Relaxed structures: SiO2

In SiO2, one O atom in 24 (site 4 of 8) was replaced by H or Br. All runs used one cell of 36 atoms, in which the atoms and the lattice relaxed.

SiO2 (C2/m), relaxed in HISS:
{"group": "C2/m", "cell": {"a": 10.366, "b": 15.109, "c": 8.926, "beta": 105.38}, "sites": [["O", "4e", 0.25, 0.25, 0], ["O", "4g", 0, 0.2757, 0], ["O", "4i", 0.1204, 0, 0.2694], ["O", "4i", 0.2398, 0, 0.7056], ["O", "8j", 0.0567, 0.1195, 0.707], ["O", "8j", 0.151, 0.1642, 0.1957], ["O", "8j", 0.1821, 0.121, 0.4876], ["O", "8j", 0.1907, 0.3353, 0.2282], ["Si", "8j", 0.0995, 0.1015, 0.3113], ["Si", "8j", 0.1478, 0.2563, 0.1052], ["Si", "8j", 0.1974, 0.1015, 0.6685]]}

H substituting for O (site 4 of 8) in SiO2 (C2/m), 1 in 24, spin-polarized, relaxed in HSE06:
36
Lattice="-2.3511 0 8.5571 5.1983 -7.6661 0.0064 5.1983 7.6661 0.0064" pbc="T T T"
O 2.614 -3.842 0.035
O 2.614 3.842 0.035
Si 6.478 -3.73 0.922
Si 6.478 3.73 0.922
O 6.273 -5.15 1.659
O 6.273 5.15 1.659
O 6.616 -2.529 1.991
O 6.616 2.529 1.991
O 0.57 0 2.192
O 3.889 -5.844 2.546
O 7.174 0 2.513
O 3.889 5.844 2.546
Si 5.476 -6.138 2.637
Si 5.476 6.138 2.637
Si 7.527 -1.54 2.868
Si 7.527 1.54 2.868
O 0.795 -1.771 4.138
O 0.795 1.771 4.138
O 7.228 -1.811 4.435
O 7.228 1.811 4.435
Si 0.493 -1.697 5.73
Si 0.493 1.697 5.73
Si 2.603 -6.099 5.919
Si 2.603 6.099 5.919
O 4.132 -5.581 5.999
O 4.132 5.581 5.999
H 0.69 0 6.093
O 7.742 0 6.281
O 1.438 -2.775 6.472
O 1.438 2.775 6.472
O 1.738 -5.31 7.017
O 1.738 5.31 7.017
Si 1.571 -3.842 7.671
Si 1.571 3.842 7.671
O 2.854 -3.43 8.547
O 2.854 3.43 8.547

H substituting for O (site 4 of 8) in SiO2 (C2/m), 1 in 24, spin-polarized, relaxed in PBEsol:
36
Lattice="-2.3581 0 8.5506 5.2224 -7.6722 0.0088 5.2224 7.6722 0.0088" pbc="T T T"
O 2.67 -3.824 0.074
O 2.67 3.824 0.074
Si 6.523 -3.737 0.921
Si 6.523 3.737 0.921
O 6.294 -5.163 1.652
O 6.294 5.163 1.652
O 6.628 -2.531 1.999
O 6.628 2.531 1.999
O 0.516 0 2.143
O 7.227 0 2.482
Si 5.483 -6.144 2.636
O 3.897 -5.8 2.572
O 3.897 5.8 2.572
Si 5.483 6.144 2.636
Si 7.556 -1.544 2.875
Si 7.556 1.544 2.875
O 0.818 -1.731 4.136
O 0.818 1.731 4.136
O 7.221 -1.789 4.448
O 7.221 1.789 4.448
Si 0.478 -1.705 5.732
Si 0.478 1.705 5.732
Si 2.625 -6.1 5.922
Si 2.625 6.1 5.922
O 4.142 -5.513 5.972
O 4.142 5.513 5.972
H 0.634 0 6.124
O 7.862 0 6.307
O 1.454 -2.79 6.444
O 1.454 2.79 6.444
O 1.74 -5.337 7.036
O 1.74 5.337 7.036
Si 1.602 -3.845 7.665
Si 1.602 3.845 7.665
O 2.917 -3.417 8.499
O 2.917 3.417 8.499

H substituting for O (site 4 of 8) in SiO2 (C2/m), 1 in 24, spin-polarized, relaxed in r2SCAN:
36
Lattice="-2.3536 0 8.5026 5.2133 -7.6538 0.009 5.2133 7.6538 0.009" pbc="T T T"
O 2.629 -3.827 0.04
O 2.629 3.827 0.04
Si 6.498 -3.725 0.915
Si 6.498 3.725 0.915
O 6.287 -5.145 1.648
O 6.287 5.145 1.648
O 6.627 -2.525 1.988
O 6.627 2.525 1.988
O 0.507 0 2.12
O 3.895 -5.787 2.548
O 7.233 0 2.471
O 3.895 5.787 2.548
Si 5.475 -6.132 2.614
Si 5.475 6.132 2.614
Si 7.552 -1.541 2.855
Si 7.552 1.541 2.855
O 0.803 -1.706 4.113
O 0.803 1.706 4.113
O 7.232 -1.779 4.425
O 7.232 1.779 4.425
Si 0.485 -1.701 5.705
Si 0.485 1.701 5.705
Si 2.635 -6.087 5.896
O 4.145 -5.509 5.944
O 4.145 5.509 5.944
Si 2.635 6.087 5.896
H 0.645 0 6.104
O 7.866 0 6.273
O 1.449 -2.797 6.401
O 1.449 2.797 6.401
O 1.754 -5.326 7.002
O 1.754 5.326 7.002
Si 1.585 -3.842 7.622
Si 1.585 3.842 7.622
O 2.875 -3.413 8.481
O 2.875 3.413 8.481

H substituting for O (site 4 of 8) in SiO2 (C2/m), 1 in 24, spin-polarized, relaxed in HISS:
36
Lattice="-2.3425 0 8.5291 5.1785 -7.662 0.0062 5.1785 7.662 0.0062" pbc="T T T"
O 2.596 -3.842 0.028
O 2.596 3.842 0.028
Si 6.451 -3.727 0.919
Si 6.451 3.727 0.919
O 6.24 -5.138 1.658
O 6.24 5.138 1.658
O 6.605 -2.531 1.982
O 6.605 2.531 1.982
O 0.595 0 2.192
O 3.876 -5.881 2.53
O 7.127 0 2.514
O 3.876 5.881 2.53
Si 5.462 -6.141 2.624
Si 5.462 6.141 2.624
Si 7.496 -1.532 2.854
Si 7.496 1.532 2.854
O 0.78 -1.769 4.124
O 0.78 1.769 4.124
O 7.217 -1.807 4.416
O 7.217 1.807 4.416
Si 0.5 -1.685 5.711
Si 0.5 1.685 5.711
Si 2.588 -6.103 5.902
Si 2.588 6.103 5.902
O 4.121 -5.629 5.987
O 4.121 5.629 5.987
H 0.718 0 6.072
O 7.667 0 6.26
O 1.42 -2.768 6.458
O 1.42 2.768 6.458
O 1.741 -5.29 6.984
O 1.741 5.29 6.984
Si 1.561 -3.835 7.646
Si 1.561 3.835 7.646
O 2.835 -3.432 8.526
O 2.835 3.432 8.526

Br substituting for O (site 4 of 8) in SiO2 (C2/m), 1 in 24, spin-polarized, relaxed in HSE06:
36
Lattice="-2.3202 0 8.5776 5.0975 -7.5741 -0.0028 5.0975 7.5741 -0.0028" pbc="T T T"
O 4.749 -3.375 0.247
O 4.749 3.375 0.247
Si 6.189 -3.63 0.913
Si 6.189 3.63 0.913
O 6.227 -5.049 1.685
O 6.227 5.049 1.685
O 6.433 -2.452 1.977
O 6.433 2.452 1.977
O 0.713 0 2.198
O 3.828 -5.839 2.368
O 3.828 5.839 2.368
Si 0.309 -1.506 2.611
Si 0.309 1.506 2.611
O 6.963 0 2.686
Si 7.401 -1.539 2.861
Si 7.401 1.539 2.861
O 0.656 -1.746 4.171
O 0.656 1.746 4.171
O 7.282 -1.966 4.412
O 7.282 1.966 4.412
Si 0.553 -1.38 5.74
Si 0.553 1.38 5.74
Br 2.72 0 5.823
Si 2.494 -6.076 5.928
Si 2.494 6.076 5.928
O 4.09 -6.079 6.188
O 7.033 0 6.168
O 4.09 6.079 6.188
O 1.286 -2.502 6.633
O 1.286 2.502 6.633
O 1.766 -5.077 6.939
O 1.766 5.077 6.939
Si 1.345 -3.718 7.688
Si 1.345 3.718 7.688
O 5 -3.634 8.353
O 5 3.634 8.353

Br substituting for O (site 4 of 8) in SiO2 (C2/m), 1 in 24, spin-polarized, relaxed in PBEsol:
36
Lattice="-2.3297 0 8.5818 5.1051 -7.5743 -0.0063 5.1051 7.5743 -0.0063" pbc="T T T"
O 4.717 -3.397 0.284
O 4.717 3.397 0.284
Si 6.186 -3.631 0.912
Si 6.186 3.631 0.912
O 6.27 -5.051 1.694
O 6.27 5.051 1.694
O 6.43 -2.433 1.967
O 6.43 2.433 1.967
O 0.77 0 2.229
O 3.837 -5.866 2.287
O 3.837 5.866 2.287
Si 0.311 -1.507 2.611
Si 0.311 1.507 2.611
O 6.959 0 2.749
Si 7.431 -1.544 2.853
Si 7.431 1.544 2.853
O 0.593 -1.79 4.184
O 0.593 1.79 4.184
O 7.37 -2.034 4.399
O 7.37 2.034 4.399
Br 2.699 0 5.744
Si 0.547 -1.377 5.755
Si 0.547 1.377 5.755
Si 2.511 -6.069 5.92
Si 2.511 6.069 5.92
O 7.029 0 6.089
O 4.1 -6.078 6.265
O 4.1 6.078 6.265
O 1.317 -2.498 6.641
O 1.317 2.498 6.641
O 1.738 -5.099 6.94
O 1.738 5.099 6.94
Si 1.325 -3.729 7.693
Si 1.325 3.729 7.693
O 4.961 -3.627 8.318
O 4.961 3.627 8.318

Br substituting for O (site 4 of 8) in SiO2 (C2/m), 1 in 24, spin-polarized, relaxed in r2SCAN:
36
Lattice="-2.3187 0 8.535 5.0842 -7.5685 -0.0054 5.0842 7.5685 -0.0054" pbc="T T T"
O 4.686 -3.386 0.285
O 4.686 3.386 0.285
Si 6.152 -3.621 0.905
Si 6.152 3.621 0.905
O 6.232 -5.038 1.678
O 6.232 5.038 1.678
O 6.407 -2.433 1.958
O 6.407 2.433 1.958
O 0.75 0 2.174
O 3.821 -5.859 2.294
O 3.821 5.859 2.294
Si 0.314 -1.499 2.581
Si 0.314 1.499 2.581
O 6.94 0 2.733
Si 7.395 -1.542 2.842
Si 7.395 1.542 2.842
O 0.615 -1.742 4.15
O 0.615 1.742 4.15
O 7.327 -2.018 4.384
O 7.327 2.018 4.384
Si 0.554 -1.381 5.724
Si 0.554 1.381 5.724
Br 2.736 0 5.779
Si 2.501 -6.068 5.899
Si 2.501 6.068 5.899
O 7.011 0 6.073
O 4.088 -6.08 6.213
O 4.088 6.08 6.213
O 1.3 -2.522 6.586
O 1.3 2.522 6.586
O 1.748 -5.099 6.922
O 1.748 5.099 6.922
Si 1.314 -3.732 7.652
Si 1.314 3.732 7.652
O 4.932 -3.62 8.269
O 4.932 3.62 8.269

Br substituting for O (site 4 of 8) in SiO2 (C2/m), 1 in 24, spin-polarized, relaxed in HISS:
36
Lattice="-2.3163 0 8.57 5.1016 -7.5458 0.0007 5.1016 7.5458 0.0007" pbc="T T T"
O 4.806 -3.342 0.205
O 4.806 3.342 0.205
Si 6.213 -3.615 0.916
Si 6.213 3.615 0.916
O 6.203 -5.027 1.685
O 6.203 5.027 1.685
O 6.446 -2.45 1.987
O 6.446 2.45 1.987
O 0.672 0 2.192
O 3.824 -5.801 2.405
O 3.824 5.801 2.405
Si 5.398 -6.042 2.612
Si 5.398 6.042 2.612
O 6.986 0 2.672
Si 7.401 -1.535 2.87
Si 7.401 1.535 2.87
O 0.662 -1.722 4.164
O 0.662 1.722 4.164
O 7.263 -1.932 4.419
O 7.263 1.932 4.419
Si 0.545 -1.37 5.728
Si 0.545 1.37 5.728
Br 2.716 0 5.814
Si 2.492 -6.055 5.927
Si 2.492 6.055 5.927
O 4.086 -6.062 6.15
O 7.048 0 6.194
O 4.086 6.062 6.15
O 1.263 -2.48 6.633
O 1.263 2.48 6.633
O 1.785 -5.039 6.926
O 1.785 5.039 6.926
Si 1.373 -3.688 7.683
Si 1.373 3.688 7.683
O 5.063 -3.633 8.396
O 5.063 3.633 8.396
